Relaxed structures from a DFT study of interstitial Mg in Ga2O3 (R-3c)

They can include metastable forms and reference structures, such as a clean host or a free molecule. Learned potentials proposed many of the starting structures, and made any amorphous part.

A periodic cell (Ga32MgO48, charge +2), relaxed in r2SCAN:
81
Lattice="-4.9855 -8.6352 0 -9.971 0 0 -4.9855 -2.8784 -8.9624" pbc="T T T"
Ga -9.971 -8.656 -8.698
Ga -12.479 -4.309 -8.696
Ga -7.461 -4.309 -8.697
Ga -14.957 -8.637 -8.459
O -9.157 -7.071 -7.96
O -11.516 -5.807 -7.961
O -9.239 -4.395 -7.959
O -13.953 -10.081 -7.786
O -8.992 -10.069 -7.836
O -16.708 -8.781 -7.785
O -11.676 -8.761 -7.812
O -14.207 -7.045 -7.785
O -6.515 -5.733 -7.812
O -14.192 -4.449 -7.836
O -11.719 -2.776 -7.811
O -6.727 -2.753 -7.835
Ga -12.46 -7.208 -7.012
Ga -7.473 -7.188 -7.011
Ga -9.98 -2.879 -7.01
Ga -4.984 -2.88 -7.032
Ga -9.972 -5.759 -6.843
Ga -17.459 -10.068 -6.41
Ga -12.465 -10.09 -6.411
Ga -14.943 -5.754 -6.41
O -15.711 -10.229 -5.59
O -10.74 -10.23 -5.599
O -13.201 -8.499 -5.592
O -8.245 -8.477 -5.577
O -15.955 -7.186 -5.59
O -10.854 -7.136 -5.631
O -13.185 -5.896 -5.578
O -8.333 -5.836 -5.631
O -10.722 -4.306 -5.632
O -5.714 -4.192 -5.598
O -13.456 -2.856 -5.597
O -8.48 -2.905 -5.576
Ga -9.985 -8.688 -4.805
Ga -14.956 -8.636 -4.778
Ga -12.499 -4.282 -4.804
Ga -7.425 -4.305 -4.805
Mg -9.969 -5.757 -4.481
Ga -12.515 -7.212 -4.158
Ga -7.442 -7.233 -4.158
Ga -4.984 -2.879 -4.184
Ga -9.954 -2.827 -4.154
O -6.484 -8.659 -3.364
O -11.46 -8.611 -3.385
O -14.226 -7.323 -3.364
O -6.755 -5.62 -3.384
O -3.984 -4.33 -3.371
O -11.695 -3.039 -3.384
O -6.738 -3.017 -3.371
O -9.199 -1.285 -3.363
O -4.228 -1.287 -3.37
O -9.219 -7.211 -3.329
O -11.606 -5.681 -3.331
O -9.086 -4.379 -3.329
Ga -4.998 -5.762 -2.552
Ga -7.474 -1.427 -2.55
Ga -2.48 -1.448 -2.551
Ga -9.971 -5.76 -2.119
Ga -7.483 -4.309 -1.95
Ga -14.956 -8.636 -1.929
Ga -9.96 -8.639 -1.949
Ga -12.468 -4.327 -1.95
O -13.426 -5.783 -1.15
O -5.734 -4.471 -1.177
O -3.232 -2.736 -1.177
O -5.987 -1.436 -1.174
O -13.213 -8.763 -1.125
O -8.221 -8.74 -1.149
O -5.749 -7.067 -1.126
O -8.265 -2.756 -1.15
O -10.949 -1.448 -1.126
O -10.703 -7.123 -1.002
O -8.426 -5.71 -1.001
O -10.784 -4.446 -1.002
Ga -4.984 -2.881 -0.503
Ga -12.481 -7.208 -0.264
Ga -7.462 -7.208 -0.265
Ga -9.971 -2.861 -0.264

A periodic cell (Ga76MgO114, charge +2), relaxed in r2SCAN:
191
Lattice="7.4783 10.0743 4.4812 12.4638 -1.4392 -4.4812 -4.9855 11.5135 -4.4812" pbc="T T T"
O 5.744 10.233 -7.851
O 8.237 8.501 -7.835
O 8.462 11.499 -7.834
Ga 7.481 10.068 -7.005
Ga 7.475 7.207 -6.435
Ga 4.986 11.492 -6.422
Ga 9.975 11.512 -6.422
O 9.213 4.335 -5.628
O 11.459 5.741 -5.587
O 6.492 5.773 -5.609
O 9.212 7.039 -5.592
O 4.232 7.063 -5.603
O 1.738 8.766 -5.604
O 6.718 8.772 -5.606
O 11.702 8.758 -5.599
O 4.002 10.068 -5.609
O 8.986 10.074 -5.599
O 1.74 11.385 -5.614
O 6.721 11.402 -5.609
O 11.708 11.381 -5.601
O 9.211 13.085 -5.613
O 11.48 14.393 -5.603
O 9.223 15.703 -5.608
O 4.248 13.028 -5.497
O 6.535 14.435 -5.495
Ga 12.51 4.337 -4.803
Ga 7.439 4.351 -4.803
Ga 0.004 8.645 -4.777
Ga 4.981 8.629 -4.776
Ga 9.969 8.642 -4.778
Ga 2.471 12.939 -4.75
Ga 12.456 12.954 -4.777
Ga 9.98 17.271 -4.777
Ga 7.5 12.939 -4.748
Mg 9.971 2.879 -4.48
Ga 12.503 1.409 -4.159
Ga 4.977 5.758 -4.185
Ga 9.98 5.809 -4.158
Ga -2.492 10.083 -4.187
Ga 2.487 10.066 -4.188
Ga 7.48 10.064 -4.183
Ga 12.457 10.075 -4.187
Ga 9.98 14.392 -4.186
Ga 12.469 18.702 -4.185
Ga 4.986 14.39 -3.975
O 8.482 0.018 -3.376
O 13.194 3.022 -3.375
O 5.988 4.301 -3.37
O 3.246 5.625 -3.361
O 8.237 5.598 -3.375
O 13.193 5.617 -3.369
O 5.745 7.316 -3.363
O 10.739 7.339 -3.352
O -1.511 8.643 -3.355
O 3.475 8.634 -3.362
O 8.461 8.621 -3.367
O 13.449 8.643 -3.354
O 0.753 9.944 -3.361
O 5.741 9.933 -3.37
O 10.726 9.941 -3.36
O -1.741 11.647 -3.36
O 3.231 11.631 -3.353
O 8.24 11.633 -3.36
O 13.214 11.642 -3.356
O 0.969 12.952 -3.363
O 10.955 12.952 -3.361
O -1.752 14.267 -3.368
O 8.253 14.251 -3.351
O 13.223 14.26 -3.35
O 15.713 15.944 -3.352
O 10.728 15.964 -3.362
O 8.469 17.274 -3.37
O 13.449 17.27 -3.362
O 10.734 18.587 -3.364
O 10.729 1.425 -3.334
O 8.331 2.951 -3.334
O 10.853 4.264 -3.334
O 0.752 7.326 -3.349
O 5.978 12.932 -3.322
O 3.226 14.261 -3.323
O 5.753 15.98 -3.321
Ga 4.975 2.882 -2.525
Ga 14.954 2.882 -2.535
Ga -2.493 7.221 -2.542
Ga 2.495 7.202 -2.538
Ga 7.477 7.191 -2.535
Ga 12.47 7.205 -2.524
Ga -0.008 11.507 -2.536
Ga 4.972 11.48 -2.545
Ga 9.983 11.511 -2.535
Ga 14.937 11.502 -2.541
Ga 7.513 15.835 -2.543
Ga 12.458 15.831 -2.539
Ga 2.47 15.857 -2.547
Ga 9.975 20.15 -2.537
Ga 9.971 2.881 -2.124
Ga 2.5 4.318 -1.953
Ga 14.951 8.63 -1.953
Ga 4.982 -0.004 -1.94
Ga 7.456 4.328 -1.94
Ga 12.485 4.329 -1.939
Ga -0.004 8.636 -1.948
Ga 4.986 8.621 -1.945
Ga 9.969 8.641 -1.94
Ga 2.46 12.947 -1.937
Ga 7.498 12.925 -1.934
Ga 12.467 12.949 -1.948
Ga -0.012 17.274 -1.945
Ga 4.999 17.303 -1.935
Ga 9.981 17.277 -1.947
O 4.22 12.803 -1.159
O 6.745 14.522 -1.157
O 3.992 15.85 -1.159
O 4.23 1.572 -1.118
O 1.488 2.895 -1.111
O 6.512 2.869 -1.128
O -0.854 4.246 -1.145
O 4.235 4.188 -1.126
O 1.751 5.884 -1.127
O 6.716 5.891 -1.127
O 11.692 5.876 -1.129
O 16.696 5.891 -1.122
O 3.999 7.195 -1.121
O 8.99 7.192 -1.132
O 13.972 7.19 -1.125
O 1.725 8.498 -1.113
O 6.722 8.502 -1.122
O 11.71 8.502 -1.118
O 16.683 8.494 -1.129
O 4.224 10.193 -1.119
O 9.218 10.206 -1.119
O 14.226 10.217 -1.111
O 1.503 11.508 -1.111
O 6.498 11.491 -1.129
O 11.493 11.512 -1.118
O 16.567 11.57 -1.145
O 9.224 12.818 -1.111
O 14.226 12.812 -1.106
O 1.718 14.531 -1.131
O 11.72 14.516 -1.114
O 9.002 15.832 -1.119
O 1.73 17.151 -1.12
O 6.741 17.152 -1.128
O 4.228 18.851 -1.112
O 6.493 20.151 -1.12
O 9.157 4.199 -1.014
Ga 4.985 14.393 -0.503
Ga 2.498 1.438 -0.297
Ga 4.98 5.761 -0.296
Ga 9.972 5.782 -0.267
Ga 17.44 10.024 -0.322
Ga 2.485 10.068 -0.296
Ga 7.483 10.066 -0.295
Ga 12.459 10.068 -0.297
Ga 9.98 14.389 -0.296
Ga 2.491 18.72 -0.296
Ga 4.973 2.881 0.298
Ga 2.495 7.202 0.299
Ga 7.473 7.201 0.294
Ga 12.472 7.201 0.299
Ga 4.987 11.488 0.267
Ga 9.976 11.51 0.295
Ga 14.907 11.498 0.322
Ga 2.47 15.845 0.266
Ga 7.5 15.845 0.27
O 5.796 13.072 1.016
O 3.435 14.35 1.015
O 5.722 15.757 1.016
O 5.73 4.452 1.111
O 3.463 5.759 1.118
O 8.458 5.777 1.129
O 5.738 7.064 1.119
O 10.732 7.077 1.12
O 3.246 8.769 1.12
O 8.233 8.767 1.12
O 13.23 8.774 1.113
O 5.967 10.078 1.131
O 10.956 10.076 1.121
O 3.265 11.394 1.13
O 8.238 11.38 1.126
O 13.202 11.389 1.129
O 10.719 13.084 1.127
O 8.441 14.4 1.131
Ga 4.988 8.63 1.94
Ga 9.966 8.648 1.945
Ga 7.496 12.94 1.941
Ga 4.984 14.394 2.127
Ga 7.479 10.079 2.532
O 6.496 8.649 3.367
O 9.21 9.954 3.362
O 6.719 11.671 3.376

A periodic cell (Ga32MgO48, charge +2), relaxed in HSE06:
81
Lattice="-4.9855 -8.6352 0 -9.971 0 0 -4.9855 -2.8784 -8.9624" pbc="T T T"
Ga -9.973 -8.653 -8.692
Ga -12.476 -4.308 -8.692
Ga -7.462 -4.312 -8.692
Ga -14.955 -8.636 -8.447
O -9.159 -7.069 -7.959
O -11.513 -5.804 -7.959
O -9.239 -4.398 -7.958
O -13.957 -10.083 -7.782
O -8.988 -10.068 -7.839
O -16.707 -8.777 -7.781
O -11.683 -8.757 -7.817
O -14.204 -7.047 -7.781
O -6.514 -5.741 -7.818
O -14.193 -4.451 -7.838
O -11.713 -2.772 -7.817
O -6.73 -2.751 -7.837
Ga -12.456 -7.203 -7.006
Ga -7.476 -7.187 -7.006
Ga -9.98 -2.884 -7.005
Ga -4.985 -2.88 -7.038
Ga -9.972 -5.758 -6.838
Ga -17.455 -10.069 -6.407
Ga -12.465 -10.086 -6.407
Ga -14.946 -5.755 -6.407
O -15.708 -10.228 -5.587
O -10.738 -10.228 -5.603
O -13.203 -8.496 -5.587
O -8.243 -8.483 -5.575
O -15.956 -7.189 -5.587
O -10.854 -7.142 -5.631
O -13.193 -5.895 -5.576
O -8.329 -5.836 -5.631
O -10.727 -4.304 -5.632
O -5.717 -4.191 -5.602
O -13.456 -2.859 -5.602
O -8.476 -2.9 -5.574
Ga -9.987 -8.685 -4.809
Ga -14.956 -8.636 -4.773
Ga -12.496 -4.282 -4.808
Ga -7.428 -4.309 -4.809
Mg -9.97 -5.757 -4.481
Ga -12.511 -7.206 -4.153
Ga -7.443 -7.235 -4.153
Ga -4.984 -2.879 -4.188
Ga -9.953 -2.831 -4.151
O -6.484 -8.658 -3.359
O -11.465 -8.616 -3.387
O -14.223 -7.325 -3.359
O -6.748 -5.621 -3.386
O -3.984 -4.327 -3.375
O -11.697 -3.033 -3.386
O -6.737 -3.02 -3.375
O -9.202 -1.287 -3.359
O -4.232 -1.288 -3.374
O -9.213 -7.212 -3.33
O -11.611 -5.681 -3.33
O -9.085 -4.374 -3.33
Ga -4.994 -5.761 -2.555
Ga -7.475 -1.431 -2.554
Ga -2.485 -1.447 -2.554
Ga -9.971 -5.76 -2.124
Ga -9.961 -8.633 -1.956
Ga -12.465 -4.329 -1.955
Ga -7.487 -4.314 -1.956
Ga -14.955 -8.636 -1.924
O -5.738 -4.47 -1.181
O -3.234 -2.739 -1.18
O -5.984 -1.434 -1.18
O -13.211 -8.765 -1.124
O -8.227 -8.745 -1.144
O -5.748 -7.065 -1.123
O -13.427 -5.775 -1.144
O -8.258 -2.76 -1.145
O -10.952 -1.448 -1.123
O -10.702 -7.12 -1.003
O -8.429 -5.713 -1.002
O -10.782 -4.448 -1.003
Ga -4.986 -2.881 -0.515
Ga -12.479 -7.204 -0.269
Ga -7.465 -7.208 -0.269
Ga -9.968 -2.864 -0.27

A periodic cell (Ga32MgO48, charge +1, net moment 1 μB), relaxed in HSE06:
81
Lattice="-4.9855 -8.6352 0 -9.971 0 0 -4.9855 -2.8784 -8.9624" pbc="T T T"
Ga -9.973 -8.654 -8.692
Ga -12.477 -4.307 -8.692
Ga -7.461 -4.312 -8.691
Ga -14.956 -8.636 -8.44
O -9.161 -7.072 -7.958
O -11.516 -5.804 -7.961
O -9.236 -4.397 -7.957
O -13.956 -10.084 -7.783
O -8.99 -10.069 -7.842
O -16.708 -8.777 -7.781
O -11.682 -8.756 -7.816
O -14.204 -7.045 -7.781
O -6.516 -5.741 -7.819
O -14.192 -4.45 -7.839
O -11.713 -2.773 -7.815
O -6.729 -2.751 -7.838
Ga -12.457 -7.203 -7.006
Ga -7.477 -7.187 -7.005
Ga -9.979 -2.883 -7.005
Ga -4.984 -2.88 -7.041
Ga -9.973 -5.758 -6.848
Ga -17.455 -10.069 -6.405
Ga -12.465 -10.086 -6.406
Ga -14.947 -5.756 -6.406
O -15.708 -10.228 -5.588
O -10.736 -10.229 -5.605
O -13.203 -8.497 -5.588
O -8.241 -8.484 -5.576
O -15.954 -7.188 -5.585
O -10.851 -7.14 -5.631
O -13.193 -5.896 -5.578
O -8.33 -5.832 -5.634
O -10.728 -4.307 -5.635
O -5.717 -4.191 -5.604
O -13.456 -2.859 -5.602
O -8.474 -2.898 -5.573
Ga -9.986 -8.686 -4.811
Ga -14.956 -8.637 -4.775
Ga -12.497 -4.283 -4.811
Ga -7.427 -4.308 -4.811
Mg -9.969 -5.758 -4.481
Ga -12.512 -7.208 -4.152
Ga -7.443 -7.234 -4.151
Ga -4.984 -2.879 -4.186
Ga -9.954 -2.83 -4.148
O -6.484 -8.657 -3.36
O -11.466 -8.619 -3.388
O -14.223 -7.325 -3.357
O -6.747 -5.62 -3.384
O -3.986 -4.328 -3.376
O -11.699 -3.032 -3.385
O -6.737 -3.019 -3.374
O -9.203 -1.286 -3.356
O -4.232 -1.288 -3.373
O -9.212 -7.21 -3.327
O -11.61 -5.684 -3.328
O -9.089 -4.376 -3.329
Ga -4.994 -5.761 -2.556
Ga -7.475 -1.431 -2.555
Ga -2.485 -1.447 -2.556
Ga -9.97 -5.76 -2.114
Ga -9.962 -8.634 -1.956
Ga -12.464 -4.329 -1.956
Ga -7.486 -4.314 -1.956
Ga -14.956 -8.636 -1.921
O -5.737 -4.471 -1.181
O -3.233 -2.739 -1.181
O -5.984 -1.433 -1.178
O -13.212 -8.765 -1.123
O -8.227 -8.744 -1.145
O -5.748 -7.066 -1.123
O -13.425 -5.775 -1.143
O -8.259 -2.76 -1.146
O -10.95 -1.447 -1.12
O -10.706 -7.121 -1.004
O -8.426 -5.713 -1
O -10.78 -4.445 -1.004
Ga -4.985 -2.881 -0.522
Ga -12.48 -7.205 -0.269
Ga -7.464 -7.209 -0.269
Ga -9.968 -2.862 -0.27

A periodic cell (Ga32MgO48, charge +2), relaxed in DD-RSH-CAM:
81
Lattice="-4.9855 -8.6352 0 -9.971 0 0 -4.9855 -2.8784 -8.9624" pbc="T T T"
Ga -9.972 -8.654 -8.695
Ga -12.477 -4.308 -8.695
Ga -7.462 -4.311 -8.695
Ga -14.955 -8.636 -8.451
O -9.165 -7.071 -7.949
O -11.512 -5.798 -7.949
O -9.234 -4.401 -7.947
O -13.958 -10.079 -7.781
O -8.987 -10.069 -7.842
O -16.703 -8.777 -7.78
O -11.684 -8.754 -7.818
O -14.206 -7.05 -7.781
O -6.516 -5.744 -7.819
O -14.195 -4.452 -7.841
O -11.71 -2.772 -7.818
O -6.729 -2.749 -7.84
Ga -12.458 -7.201 -7.003
Ga -7.477 -7.19 -7.003
Ga -9.976 -2.881 -7.002
Ga -4.984 -2.879 -7.037
Ga -9.971 -5.758 -6.841
Ga -17.453 -10.069 -6.413
Ga -12.467 -10.085 -6.413
Ga -14.947 -5.758 -6.413
O -15.708 -10.23 -5.585
O -10.738 -10.228 -5.606
O -13.203 -8.496 -5.586
O -8.243 -8.484 -5.575
O -15.958 -7.189 -5.585
O -10.853 -7.137 -5.625
O -13.193 -5.895 -5.575
O -8.334 -5.836 -5.626
O -10.724 -4.308 -5.627
O -5.717 -4.192 -5.606
O -13.455 -2.859 -5.604
O -8.476 -2.9 -5.574
Ga -9.987 -8.687 -4.808
Ga -14.956 -8.637 -4.766
Ga -12.498 -4.281 -4.807
Ga -7.426 -4.308 -4.807
Mg -9.97 -5.758 -4.481
Ga -12.514 -7.208 -4.154
Ga -7.443 -7.235 -4.155
Ga -4.984 -2.879 -4.195
Ga -9.953 -2.828 -4.152
O -6.485 -8.657 -3.357
O -11.465 -8.616 -3.387
O -14.223 -7.324 -3.356
O -6.747 -5.621 -3.386
O -3.983 -4.327 -3.377
O -11.697 -3.032 -3.386
O -6.737 -3.02 -3.376
O -9.202 -1.288 -3.355
O -4.232 -1.286 -3.376
O -9.217 -7.209 -3.335
O -11.606 -5.681 -3.336
O -9.087 -4.379 -3.336
Ga -4.994 -5.758 -2.548
Ga -7.473 -1.432 -2.548
Ga -2.486 -1.448 -2.548
Ga -9.971 -5.76 -2.121
Ga -9.964 -8.636 -1.958
Ga -12.464 -4.326 -1.958
Ga -7.483 -4.315 -1.959
Ga -14.956 -8.637 -1.924
O -5.735 -4.467 -1.181
O -3.238 -2.74 -1.181
O -5.983 -1.438 -1.18
O -13.212 -8.767 -1.121
O -8.231 -8.745 -1.143
O -5.746 -7.065 -1.121
O -13.425 -5.773 -1.142
O -8.257 -2.763 -1.144
O -10.954 -1.447 -1.12
O -10.707 -7.116 -1.014
O -8.429 -5.719 -1.012
O -10.776 -4.445 -1.013
Ga -4.985 -2.881 -0.51
Ga -12.479 -7.205 -0.266
Ga -7.464 -7.208 -0.266
Ga -9.969 -2.863 -0.267

A periodic cell (Ga32MgO48, charge +1, net moment 1 μB), relaxed in DD-RSH-CAM:
81
Lattice="-4.9855 -8.6352 0 -9.971 0 0 -4.9855 -2.8784 -8.9624" pbc="T T T"
Ga -9.973 -8.654 -8.695
Ga -12.478 -4.307 -8.695
Ga -7.462 -4.311 -8.694
Ga -14.956 -8.636 -8.449
O -9.167 -7.072 -7.95
O -11.513 -5.798 -7.953
O -9.233 -4.401 -7.949
O -13.957 -10.081 -7.783
O -8.989 -10.07 -7.843
O -16.706 -8.777 -7.78
O -11.684 -8.753 -7.818
O -14.206 -7.048 -7.781
O -6.517 -5.744 -7.821
O -14.194 -4.451 -7.84
O -11.71 -2.772 -7.818
O -6.728 -2.75 -7.839
Ga -12.459 -7.2 -7.003
Ga -7.478 -7.19 -7.002
Ga -9.976 -2.883 -7.001
Ga -4.984 -2.879 -7.036
Ga -9.973 -5.758 -6.844
Ga -17.453 -10.071 -6.412
Ga -12.465 -10.084 -6.412
Ga -14.949 -5.757 -6.412
O -15.707 -10.229 -5.587
O -10.735 -10.227 -5.605
O -13.203 -8.496 -5.588
O -8.24 -8.487 -5.576
O -15.956 -7.189 -5.585
O -10.849 -7.136 -5.626
O -13.196 -5.895 -5.577
O -8.335 -5.833 -5.628
O -10.725 -4.311 -5.63
O -5.719 -4.191 -5.605
O -13.455 -2.861 -5.602
O -8.472 -2.896 -5.573
Ga -9.984 -8.685 -4.806
Ga -14.955 -8.637 -4.768
Ga -12.496 -4.284 -4.805
Ga -7.428 -4.308 -4.805
Mg -9.969 -5.758 -4.481
Ga -12.512 -7.209 -4.157
Ga -7.444 -7.232 -4.157
Ga -4.985 -2.879 -4.193
Ga -9.955 -2.83 -4.154
O -6.486 -8.655 -3.359
O -11.468 -8.62 -3.388
O -14.221 -7.325 -3.356
O -6.744 -5.621 -3.384
O -3.984 -4.327 -3.377
O -11.699 -3.029 -3.385
O -6.737 -3.02 -3.374
O -9.204 -1.289 -3.356
O -4.233 -1.287 -3.374
O -9.215 -7.205 -3.331
O -11.605 -5.684 -3.333
O -9.091 -4.38 -3.334
Ga -4.992 -5.76 -2.55
Ga -7.475 -1.433 -2.549
Ga -2.486 -1.445 -2.55
Ga -9.97 -5.76 -2.117
Ga -9.965 -8.634 -1.959
Ga -12.463 -4.326 -1.959
Ga -7.484 -4.317 -1.959
Ga -14.956 -8.637 -1.925
O -5.735 -4.469 -1.181
O -3.235 -2.739 -1.181
O -5.984 -1.436 -1.178
O -13.212 -8.766 -1.121
O -8.231 -8.744 -1.143
O -5.746 -7.066 -1.121
O -13.423 -5.772 -1.141
O -8.257 -2.763 -1.144
O -10.952 -1.446 -1.119
O -10.708 -7.116 -1.012
O -8.429 -5.719 -1.008
O -10.775 -4.445 -1.011
Ga -4.985 -2.881 -0.512
Ga -12.48 -7.205 -0.266
Ga -7.463 -7.209 -0.266
Ga -9.968 -2.862 -0.267
